Monoclinic MgZnPoTe from first principles

MgZnPoTe was derived from CdZnSeTe (Cc) by replacing Cd by Mg, then replacing Se by Po.

Method
Our DFT code relaxed the cell in r2SCAN, with our DFT code's soft PAW datasets, plane waves to 600 eV, Gaussian smearing of 0.02 eV. That geometry also served for the hybrid HSE06 (our DFT code). A copy was also relaxed with PBEsol (our DFT code).

Computing times, on virtual CPUs of a shared AMD EPYC server
Method | k-points | One run
r2SCAN (our DFT code) | 5×5×5 | 3.4 min on 1 CPU
PBEsol (our DFT code) | 5×5×5 | 2.6 min on 1 CPU
SCAN (VASP) | 5×5×5 | not given
mTASK (VASP) | 5×5×5 | not given
HSE06 (our DFT code) | 3×3×3 | 87 s on 2 CPUs
DSH (our DFT code) | 3×3×3 | 2.3 min on 2 CPUs
One run is the wall time to compute the 8-atom cell from scratch, at fixed geometry with those k-points, plus any analysis of its bands, orbitals and charges, which differs between methods. One run of DSH (our DFT code) leaves out the run for its permittivity.

Spin-orbit coupling is left out of the properties listed below, though the crystal holds Te. Spin-orbit coupling splits the 6p bands of Po by 2 eV or more, so the gaps, masses and densities of states of a method without it are rough.

Properties
Property | r2SCAN | HSE06 | PBEsol
Band gap (eV) | 1.62 | 1.87 | 1.03
Formation energy (eV/atom) | −0.663 | n/a | −0.468
Volume per atom (Å³) | 32.63 | n/a | 32.08
Mean static permittivity | 9.9 | n/a | n/a
Bulk modulus (GPa) | n/a | n/a | 39
Harmonic-mean electron mass (m_e) | 0.111 | n/a | 0.078

In r2SCAN the gap is direct; the valence edge is mainly Po p and Te p. mTASK in the program VASP disagrees on the band gap, giving 2.85 eV.

Stability
At 0 K, r2SCAN finds no imaginary vibration at the zone centre.

Structure
The crystal is monoclinic (Cc). Its primitive cell in extended XYZ format, in Å:
8
Lattice="4.5347 -4.5355 -0.0266 4.5347 4.5355 -0.0266 -4.525 0 6.3729" pbc="T T T"
Zn 2.328 -1.184 3.159
Zn 0.065 1.184 6.346
Po 4.554 -1.053 1.56
Po 2.291 1.053 4.747
Mg 4.686 -3.445 -0.027
Mg 2.423 3.445 3.16
Te -2.081 1.217 4.771
Te 0.182 -1.217 1.585

Mg has 2 Po at 2.87 and 2 Te at 2.80 Å; Zn has 2 Po at 2.74 and 2 Te at 2.66 Å.